Relaxed structures: Ni2H

A uniaxial stress strained Ni2H along [0001]. Positive strain is tensile. The atoms and the rest of the lattice relaxed, so that the only stress is the imposed one.

Ni2H (R-3m), spin-polarized, relaxed in LAK (VASP) (doubtful):
{"group": "R-3m", "cell": {"a": 2.576, "c": 12.72}, "sites": [["H", "3a", 0, 0, 0], ["Ni", "6c", 0, 0, 0.2473]]}

Ni2H (R-3m), -1% uniaxial strain along [0001], spin-polarized, relaxed in PBE (VASP):
{"group": "R-3m", "cell": {"a": 2.57, "c": 12.437}, "sites": [["H", "3a", 0, 0, 0], ["Ni", "6c", 0, 0, 0.2475]]}

Ni2H (R-3m), -0.5% uniaxial strain along [0001], spin-polarized, relaxed in PBE (VASP):
{"group": "R-3m", "cell": {"a": 2.566, "c": 12.5}, "sites": [["H", "3a", 0, 0, 0], ["Ni", "6c", 0, 0, 0.2474]]}

Ni2H (R-3m), +0.5% uniaxial strain along [0001], spin-polarized, relaxed in PBE (VASP):
{"group": "R-3m", "cell": {"a": 2.558, "c": 12.626}, "sites": [["H", "3a", 0, 0, 0], ["Ni", "6c", 0, 0, 0.2473]]}

Ni2H (R-3m), +1% uniaxial strain along [0001], spin-polarized, relaxed in PBE (VASP):
{"group": "R-3m", "cell": {"a": 2.554, "c": 12.689}, "sites": [["H", "3a", 0, 0, 0], ["Ni", "6c", 0, 0, 0.2473]]}

Ni2H (R-3m), +1% uniaxial strain along [0001], spin-polarized, relaxed in LAK (VASP) (doubtful):
{"group": "R-3m", "cell": {"a": 2.569, "c": 12.848}, "sites": [["H", "3a", 0, 0, 0], ["Ni", "6c", 0, 0, 0.2472]]}

Ni2H (R-3m), +1% uniaxial strain along [0001], other dimensions held, spin-polarized, relaxed in PBE (VASP):
{"group": "R-3m", "cell": {"a": 2.562, "c": 12.689}, "sites": [["H", "3a", 0, 0, 0], ["Ni", "6c", 0, 0, 0.2473]]}
